Crystal record: MgAg2GeSe4 (P1)

MgAg2GeSe4 was built from MgAg2GeSe4 (I-4) by rearranging the Mg and Ag atoms into a pattern of space group P1.

Method
We optimised the atoms and lattice with plane-wave r2SCAN in VASP. For comparison we relaxed it with the hybrid HSE06 (VASP) and PBEsol (GPAW).

Computing times, on virtual CPUs of a shared Intel Xeon server
Method | k-points | One run
r2SCAN (VASP) | 4×4×3 | not given
PBEsol (GPAW) | 4×4×3 | 3.3 min on 6 CPUs
r2SCAN+rVV10 (VASP) | 4×4×3 | not given
MS1 (VASP) | 4×4×3 | not given
HSE06 (VASP) | 2×2×2 | not given
sX-LDA (VASP) | 2×2×2 | not given
One run is the wall time to compute the 16-atom cell from scratch, at fixed geometry with those k-points, plus any analysis of its bands, orbitals and charges, which differs between methods. Semilocal runs correct the energies, forces and stresses of HSE06 (VASP) for a coarse k-mesh, and a single run's time leaves them out.

Optical values are for the mean permittivity over polarisations, from direct transitions, broadened by 0.1 eV or more, and lack excitons, local fields and phonons. They have a k-mesh of their own (6×6×4), which can leave them a few per cent off. The onset of absorption is not the band gap. In tests on known crystals, it was typically 23% too low in PBEsol and 8% too low in r2SCAN. The HSE06 k-mesh is coarse, which can put its gap about 0.1 eV off.

Structure
The crystal is triclinic (P1). Its primitive cell in POSCAR format:
MgAg2GeSe4
1.0
-2.9564 2.9377 -5.8923
2.9636 -2.9739 -5.9147
-5.9257 -5.9173 -0.0146
Mg Ag Ge Se
2 4 2 8
Direct
0.5027 0.4985 0.0025
0.4973 0.999 0.741
0.0038 0.9965 0.5051
0.9981 0.0026 0.0027
0.5032 0.495 0.5065
0.9984 0.5042 0.2489
0.017 0.5004 0.7496
0.4832 0.9998 0.2479
0.1273 0.6214 0.9816
0.6173 0.11 0.4752
0.1161 0.1529 0.7518
0.6076 0.6505 0.2481
0.1189 0.6181 0.5179
0.611 0.1193 0.0119
0.6573 0.6135 0.7572
0.1409 0.1183 0.252

Properties
Band gap (eV): r2SCAN gives 0.49, HSE06 gives 1.12, PBEsol gives 0.10
Formation energy (eV/atom): r2SCAN gives −0.530, HSE06 gives −0.562, PBEsol gives −0.405
Volume per atom (Å³): r2SCAN gives 25.85, HSE06 gives 26.05, PBEsol gives 25.29
Onset of strong absorption (10 per μm), in eV: r2SCAN gives 1.69, PBEsol gives 1.28

In r2SCAN the valence edge is mainly Se p and Ag d.

Stability
At 0 K, the machine-learned potential PET-MAD-S 1.6 finds no imaginary vibration at the zone centre. In r2SCAN another ordering, of space group C2, lies 20 meV/atom lower.